Relaxed structures: ScLaBiFeO6

In ScLaBiFeO6, every Fe atom was replaced by Al, Ti or Ru. Each began in the structure of ScLaBiFeO6, and the atoms and the lattice relaxed within its symmetry.

ScLaBiAlO6 (R3), relaxed in PBEsol (VASP):
{"group": "R3", "cell": {"a": 5.576, "c": 13.339}, "sites": [["Al", "3a", 0, 0, 0.7825], ["Bi", "3a", 0, 0, 0.0121], ["La", "3a", 0, 0, 0.5336], ["O", "9b", 0.0292, 0.5859, 0.5393], ["O", "9b", 0.1025, 0.3486, 0.3718], ["Sc", "3a", 0, 0, 0.2844]]}

ScLaBiAlO6 (R3), held on the lattice of ScLaBiFeO6, relaxed in PBEsol (VASP):
{"group": "R3", "cell": {"a": 5.657, "c": 13.834}, "sites": [["Al", "3a", 0, 0, 0.7808], ["Bi", "3a", 0, 0, 0.0043], ["La", "3a", 0, 0, 0.525], ["O", "9b", 0.0306, 0.5886, 0.5415], ["O", "9b", 0.1022, 0.3432, 0.3752], ["Sc", "3a", 0, 0, 0.2858]]}
